Relaxed structures: Fe6Al3VSi2

A uniaxial stress strained Fe6Al3VSi2 along [001]. Positive strain is tensile. Indices refer to the conventional cell of the ordered crystal (Cmmm). On the tetragonal axes of the simpler crystal in which V and Si aren't told apart, [001] is of the type <001>. The atoms and the rest of the lattice relaxed, so that the only stress is the imposed one.

Fe6Al3VSi2 (Cmmm), relaxed in HISS:
{"group": "Cmmm", "cell": {"a": 3.906, "b": 11.718, "c": 5.571}, "sites": [["Al", "2b", 0, 0.5, 0], ["Al", "4i", 0, 0.1661, 0], ["Fe", "4k", 0, 0, 0.2592], ["Fe", "8n", 0, 0.3321, 0.2634], ["Si", "4j", 0, 0.164, 0.5], ["V", "2c", 0, 0.5, 0.5]]}

Fe6Al3VSi2 (Cmmm), -0.8% uniaxial strain along [001], relaxed in r2SCAN:
{"group": "Cmmm", "cell": {"a": 3.952, "b": 11.851, "c": 5.593}, "sites": [["Al", "2b", 0, 0.5, 0], ["Al", "4i", 0, 0.1663, 0], ["Fe", "4k", 0, 0, 0.2571], ["Fe", "8n", 0, 0.3309, 0.2632], ["Si", "4j", 0, 0.1626, 0.5], ["V", "2c", 0, 0.5, 0.5]]}

Fe6Al3VSi2 (Cmmm), -0.8% uniaxial strain along [001], relaxed in PBEsol:
{"group": "Cmmm", "cell": {"a": 3.947, "b": 11.834, "c": 5.592}, "sites": [["Al", "2b", 0, 0.5, 0], ["Al", "4i", 0, 0.1664, 0], ["Fe", "4k", 0, 0, 0.2569], ["Fe", "8n", 0, 0.3307, 0.2637], ["Si", "4j", 0, 0.1621, 0.5], ["V", "2c", 0, 0.5, 0.5]]}

Fe6Al3VSi2 (Cmmm), -0.8% uniaxial strain along [001], relaxed in HISS:
{"group": "Cmmm", "cell": {"a": 3.913, "b": 11.735, "c": 5.527}, "sites": [["Al", "2b", 0, 0.5, 0], ["Al", "4i", 0, 0.1661, 0], ["Fe", "4k", 0, 0, 0.2588], ["Fe", "8n", 0, 0.3321, 0.2628], ["Si", "4j", 0, 0.1639, 0.5], ["V", "2c", 0, 0.5, 0.5]]}

Fe6Al3VSi2 (Cmmm), +0.8% uniaxial strain along [001], relaxed in r2SCAN:
{"group": "Cmmm", "cell": {"a": 3.936, "b": 11.805, "c": 5.683}, "sites": [["Al", "2b", 0, 0.5, 0], ["Al", "4i", 0, 0.1663, 0], ["Fe", "4k", 0, 0, 0.2581], ["Fe", "8n", 0, 0.3307, 0.2643], ["Si", "4j", 0, 0.1626, 0.5], ["V", "2c", 0, 0.5, 0.5]]}

Fe6Al3VSi2 (Cmmm), +0.8% uniaxial strain along [001], relaxed in PBEsol:
{"group": "Cmmm", "cell": {"a": 3.931, "b": 11.785, "c": 5.682}, "sites": [["Al", "2b", 0, 0.5, 0], ["Al", "4i", 0, 0.1664, 0], ["Fe", "4k", 0, 0, 0.2578], ["Fe", "8n", 0, 0.3306, 0.2648], ["Si", "4j", 0, 0.1622, 0.5], ["V", "2c", 0, 0.5, 0.5]]}

Fe6Al3VSi2 (Cmmm), +0.8% uniaxial strain along [001], relaxed in HISS:
{"group": "Cmmm", "cell": {"a": 3.9, "b": 11.699, "c": 5.616}, "sites": [["Al", "2b", 0, 0.5, 0], ["Al", "4i", 0, 0.1661, 0], ["Fe", "4k", 0, 0, 0.2597], ["Fe", "8n", 0, 0.3322, 0.264], ["Si", "4j", 0, 0.164, 0.5], ["V", "2c", 0, 0.5, 0.5]]}

Fe6Al3VSi2 (Cmmm), +1.6% uniaxial strain along [001], relaxed in r2SCAN:
{"group": "Cmmm", "cell": {"a": 3.929, "b": 11.783, "c": 5.729}, "sites": [["Al", "2b", 0, 0.5, 0], ["Al", "4i", 0, 0.1663, 0], ["Fe", "4k", 0, 0, 0.2586], ["Fe", "8n", 0, 0.3307, 0.2648], ["Si", "4j", 0, 0.1627, 0.5], ["V", "2c", 0, 0.5, 0.5]]}

Fe6Al3VSi2 (Cmmm), +1.6% uniaxial strain along [001], relaxed in PBEsol:
{"group": "Cmmm", "cell": {"a": 3.922, "b": 11.76, "c": 5.727}, "sites": [["Al", "2b", 0, 0.5, 0], ["Al", "4i", 0, 0.1664, 0], ["Fe", "4k", 0, 0, 0.2582], ["Fe", "8n", 0, 0.3306, 0.2653], ["Si", "4j", 0, 0.1622, 0.5], ["V", "2c", 0, 0.5, 0.5]]}

Fe6Al3VSi2 (Cmmm), +1.6% uniaxial strain along [001], relaxed in HISS:
{"group": "Cmmm", "cell": {"a": 3.893, "b": 11.682, "c": 5.661}, "sites": [["Al", "2b", 0, 0.5, 0], ["Al", "4i", 0, 0.1661, 0], ["Fe", "4k", 0, 0, 0.2602], ["Fe", "8n", 0, 0.3322, 0.2646], ["Si", "4j", 0, 0.1641, 0.5], ["V", "2c", 0, 0.5, 0.5]]}

Fe6Al3VSi2 (Cmmm), +1.6% uniaxial strain along [001], relaxed in HSE06:
{"group": "Cmmm", "cell": {"a": 3.916, "b": 11.726, "c": 5.694}, "sites": [["Al", "2b", 0, 0.5, 0], ["Al", "4i", 0, 0.1662, 0], ["Fe", "4k", 0, 0, 0.2596], ["Fe", "8n", 0, 0.3317, 0.2644], ["Si", "4j", 0, 0.1636, 0.5], ["V", "2c", 0, 0.5, 0.5]]}

Fe6Al3VSi2 (Cmmm), +1.6% uniaxial strain along [001], other dimensions held, relaxed in r2SCAN:
{"group": "Cmmm", "cell": {"a": 3.944, "b": 11.828, "c": 5.729}, "sites": [["Al", "2b", 0, 0.5, 0], ["Al", "4i", 0, 0.1663, 0], ["Fe", "4k", 0, 0, 0.2586], ["Fe", "8n", 0, 0.3307, 0.265], ["Si", "4j", 0, 0.1625, 0.5], ["V", "2c", 0, 0.5, 0.5]]}

Fe6Al3VSi2 (Cmmm), +1.6% uniaxial strain along [001], other dimensions held, relaxed in PBEsol:
{"group": "Cmmm", "cell": {"a": 3.939, "b": 11.809, "c": 5.727}, "sites": [["Al", "2b", 0, 0.5, 0], ["Al", "4i", 0, 0.1664, 0], ["Fe", "4k", 0, 0, 0.2583], ["Fe", "8n", 0, 0.3306, 0.2655], ["Si", "4j", 0, 0.162, 0.5], ["V", "2c", 0, 0.5, 0.5]]}

Fe6Al3VSi2 (Cmmm), +1.6% uniaxial strain along [001], other dimensions held, relaxed in HISS:
{"group": "Cmmm", "cell": {"a": 3.907, "b": 11.718, "c": 5.661}, "sites": [["Al", "2b", 0, 0.5, 0], ["Al", "4i", 0, 0.1661, 0], ["Fe", "4k", 0, 0, 0.2603], ["Fe", "8n", 0, 0.3322, 0.2647], ["Si", "4j", 0, 0.164, 0.5], ["V", "2c", 0, 0.5, 0.5]]}
